Relaxed structures: WMoO6

Biaxial strain was applied to WMoO6 in the (001) plane. Positive strain is tensile. Indices refer to the conventional cell of the ordered crystal (P21/m). The atoms and the rest of the lattice relaxed, so that the only stress is the imposed one.

WMoO6 (P21/m), -1% biaxial strain in the (001) plane, relaxed in rev-vdW-DF2 (VASP):
{"group": "P2_1/m", "cell": {"a": 3.802, "b": 3.701, "c": 14.439, "beta": 90.41}, "sites": [["Mo", "2e", 0.4474, 0.75, 0.6031], ["O", "2e", 0.0014, 0.75, 0.934], ["O", "2e", 0.0156, 0.25, 0.4162], ["O", "2e", 0.0229, 0.75, 0.2231], ["O", "2e", 0.4761, 0.75, 0.7194], ["O", "2e", 0.4861, 0.25, 0.9142], ["O", "2e", 0.4936, 0.75, 0.4339], ["W", "2e", 0.0327, 0.75, 0.1049]]}

WMoO6 (P21/m), +1% biaxial strain in the (001) plane, relaxed in rev-vdW-DF2 (VASP):
{"group": "P2_1/m", "cell": {"a": 3.879, "b": 3.776, "c": 13.992, "beta": 90.22}, "sites": [["Mo", "2e", 0.435, 0.75, 0.6019], ["O", "2e", 0.0016, 0.25, 0.067], ["O", "2e", 0.0171, 0.25, 0.4147], ["O", "2e", 0.0261, 0.75, 0.2257], ["O", "2e", 0.4737, 0.75, 0.7218], ["O", "2e", 0.483, 0.25, 0.9132], ["O", "2e", 0.4991, 0.25, 0.5665], ["W", "2e", 0.049, 0.75, 0.1038]]}

WMoO6 (P21/m), +2% biaxial strain in the (001) plane, relaxed in rev-vdW-DF2 (VASP):
{"group": "P2_1/m", "cell": {"a": 3.917, "b": 3.813, "c": 13.797, "beta": 90.16}, "sites": [["Mo", "2e", 0.4291, 0.75, 0.6013], ["O", "2e", 0.0046, 0.25, 0.0673], ["O", "2e", 0.0175, 0.25, 0.414], ["O", "2e", 0.0269, 0.75, 0.2268], ["O", "2e", 0.4733, 0.75, 0.7229], ["O", "2e", 0.4822, 0.25, 0.9128], ["O", "2e", 0.4949, 0.25, 0.5665], ["W", "2e", 0.0564, 0.75, 0.1032]]}

WMoO6 (P21/m), +2% biaxial strain in the (001) plane, other dimensions held, relaxed in rev-vdW-DF2 (VASP):
{"group": "P2_1/m", "cell": {"a": 3.917, "b": 3.813, "c": 14.207, "beta": 90.31}, "sites": [["Mo", "2e", 0.4308, 0.75, 0.5991], ["O", "2e", 0.0043, 0.25, 0.0657], ["O", "2e", 0.0163, 0.25, 0.416], ["O", "2e", 0.0272, 0.75, 0.2209], ["O", "2e", 0.4747, 0.75, 0.7171], ["O", "2e", 0.483, 0.25, 0.9147], ["O", "2e", 0.4958, 0.25, 0.565], ["W", "2e", 0.0551, 0.75, 0.1009]]}
